Relaxed structures: GeSi3

One point defect at a time was put into GeSi3: Si vacancy (site 7 of 9); Ge vacancy (site 2 of 3); H interstitial. The perfect cell has 24 atoms. Its lattice was held, and the atoms relaxed.

GeSi3 (P1), relaxed in PBEsol (GPAW):
24
Lattice="-2.2425 3.8904 6.3473 2.2425 3.8904 -6.3473 -10.0917 1.9452 -0.0001" pbc="T T T"
Si 0.012 3.89 -4.76
Ge -3.328 5.835 -4.746
Si -6.764 3.89 -2.393
Si -0.009 3.89 -2.389
Si -3.323 5.835 -2.359
Si -1.102 1.945 -1.576
Ge -4.487 3.89 -1.59
Si -7.869 5.836 -1.624
Si -1.102 5.835 -1.576
Ge -7.881 1.946 0.782
Si -1.13 1.946 0.796
Si -4.442 3.89 0.801
Ge -7.881 5.836 0.782
Si -1.13 5.836 0.796
Si -4.442 7.78 0.801
Si -9.014 3.891 1.602
Si -2.231 3.89 1.587
Ge -5.571 5.835 1.601
Si -9.014 7.782 1.602
Si -9.007 3.89 3.954
Si -2.251 3.89 3.959
Si -5.565 5.835 3.989
Si -10.111 5.836 4.723
Ge -6.729 3.89 4.757

A neutral Si vacancy (site 7 of 9) in GeSi3 (P1), 24-atom cell, relaxed in PBEsol (GPAW):
23
Lattice="-2.2425 3.8904 6.3473 2.2425 3.8904 -6.3473 -10.0917 1.9452 -0.0001" pbc="T T T"
Ge -5.518 5.784 -5.551
Si -0.308 3.968 -4.828
Ge -3.108 5.618 -4.789
Si -6.759 3.896 -2.393
Si -0.045 3.924 -2.441
Si -3.275 5.825 -2.375
Si -7.887 5.843 -1.657
Si -1.073 1.974 -1.559
Ge -4.481 3.919 -1.567
Si -1.087 5.855 -1.534
Si -1.185 1.914 0.813
Si -4.423 3.851 0.83
Ge -7.942 5.836 0.767
Si -1.228 5.95 0.828
Si -9.001 3.823 1.595
Si -2.195 3.924 1.594
Ge -5.587 5.813 1.618
Si -9.058 7.816 1.599
Si -8.979 3.89 3.957
Si -2.243 3.904 3.972
Si -5.537 5.874 4.018
Ge -6.677 3.895 4.741
Si -10.092 5.834 4.732

A neutral Ge vacancy (site 2 of 3) in GeSi3 (P1), 24-atom cell, relaxed in PBEsol (GPAW) (doubtful: the cell, or its vacuum, may be too small for this result):
23
Lattice="-2.2425 3.8904 6.3473 2.2425 3.8904 -6.3473 -10.0917 1.9452 -0.0001" pbc="T T T"
Ge -5.56 5.728 -5.53
Si -0.029 3.737 -4.794
Si -6.635 3.873 -2.468
Si -0.015 3.895 -2.437
Si -7.769 5.925 -2.391
Si -3.281 5.884 -2.306
Si -1.087 1.964 -1.576
Ge -4.462 3.98 -1.46
Si -1.042 5.836 -1.538
Si -1.319 1.893 0.795
Si -0.904 5.718 0.834
Si -4.53 7.775 0.829
Si -4.612 4.142 0.913
Ge -5.49 2.045 1.646
Si -2.297 3.944 1.606
Ge -6.057 6.077 1.603
Si -8.599 7.444 1.552
Si -9.395 3.268 1.906
Si -2.231 3.904 3.977
Si -8.882 4.074 4.029
Si -5.569 5.961 3.988
Ge -6.63 3.981 4.799
Si -10.098 5.94 4.761

A neutral H interstitial in GeSi3 (P1), 24-atom cell, relaxed in PBEsol (GPAW):
25
Lattice="-2.2425 3.8904 6.3473 2.2425 3.8904 -6.3473 -10.0917 1.9452 -0.0001" pbc="T T T"
Si 0.014 3.871 -4.772
Ge -2.944 5.832 -4.612
Si -6.808 3.903 -2.4
Si -0.066 3.89 -2.409
Si -6.813 7.775 -2.405
Si -3.333 5.831 -2.283
Si -7.926 5.838 -1.652
Si -1.137 1.947 -1.587
Ge -4.54 3.874 -1.621
Si -1.111 5.835 -1.557
Ge -8.356 1.948 0.614
Ge -7.916 5.831 0.748
Si -1.224 1.964 0.775
Si -4.462 3.957 0.755
Si -1.149 5.814 0.799
Si -4.42 7.711 0.77
H -6.775 1.953 1.183
Si -2.296 3.914 1.553
Si -9.131 3.957 1.6
Ge -5.636 5.836 1.602
Si -9.081 7.714 1.616
Si -2.333 3.892 3.91
Si -5.598 5.832 3.981
Si -10.189 5.84 4.615
Ge -6.78 3.898 4.731
